Relaxed structures: HfTi2N3

In HfTi2N3, one Hf atom in 5 was replaced by V, Zr or Nb. All runs used one cell of 30 atoms, in which the atoms and the lattice relaxed.

V substituting for Hf in HfTi2N3 (I4/mmm), 1 in 5, relaxed in PBEsol (VASP):
{"group": "I4/m", "cell": {"a": 6.794, "c": 12.868}, "sites": [["Hf", "8h", 0.1054, 0.3031, 0.5], ["N", "2b", 0, 0, 0.5], ["N", "4e", 0, 0, 0.1642], ["N", "8h", 0.0997, 0.2961, 0], ["N", "16i", 0.0994, 0.3004, 0.3312], ["Ti", "4e", 0, 0, 0.3256], ["Ti", "16i", 0.0992, 0.2961, 0.1715], ["V", "2a", 0, 0, 0]]}

Nb substituting for Hf in HfTi2N3 (I4/mmm), 1 in 5, relaxed in PBEsol (VASP):
{"group": "I4/m", "cell": {"a": 6.83, "c": 12.92}, "sites": [["Hf", "8h", 0.1037, 0.3019, 0.5], ["N", "2b", 0, 0, 0.5], ["N", "4e", 0, 0, 0.1674], ["N", "8h", 0.1012, 0.3021, 0], ["N", "16i", 0.1003, 0.3005, 0.3315], ["Nb", "2a", 0, 0, 0], ["Ti", "4e", 0, 0, 0.3252], ["Ti", "16i", 0.1006, 0.2989, 0.1725]]}
